Relaxed structures: Hf3ZrO8

In Hf3ZrO8, a fraction x of the Hf atoms was replaced by Ti. Every composition used one cell of 12 atoms with 3 of these sites, and the atoms and the lattice relaxed.

Ti3ZrO8 (P-42m), unstable to distortion according to a learned potential, relaxed in PBEsol (VASP):
{"group": "P-42m", "cell": {"a": 4.847, "c": 5.12}, "sites": [["O", "4n", 0.231, 0.231, 0.3145], ["O", "4n", 0.2709, 0.2709, 0.8299], ["Ti", "1c", 0, 0, 0.5], ["Ti", "2e", 0, 0.5, 0], ["Zr", "1b", 0.5, 0.5, 0.5]]}
